Relaxed structures: Ba2ZrSnO6

The Zr and Sn atoms of Ba2ZrSnO6 were arranged in different patterns on the sites that they share. All patterns used one cell of 20 atoms with 4 of these sites, and the atoms and the lattice relaxed.

Ba2ZrSnO6 (P4/mmm), P4/mmm order with 67% unlike pairs, relaxed in PBEsol (VASP):
{"group": "P4/mmm", "cell": {"a": 5.857, "c": 4.172}, "sites": [["Ba", "2e", 0, 0.5, 0.5], ["O", "1b", 0, 0, 0.5], ["O", "1d", 0.5, 0.5, 0.5], ["O", "4j", 0.251, 0.251, 0], ["Sn", "1c", 0.5, 0.5, 0], ["Zr", "1a", 0, 0, 0]]}

Ba2ZrSnO6 (P4/mmm), P4/mmm order with 33% unlike pairs, relaxed in PBEsol (VASP):
{"group": "P4/mmm", "cell": {"a": 4.166, "c": 8.261}, "sites": [["Ba", "2h", 0.5, 0.5, 0.2531], ["O", "2e", 0, 0.5, 0.5], ["O", "2f", 0, 0.5, 0], ["O", "2g", 0, 0, 0.2522], ["Sn", "1b", 0, 0, 0.5], ["Zr", "1a", 0, 0, 0]]}
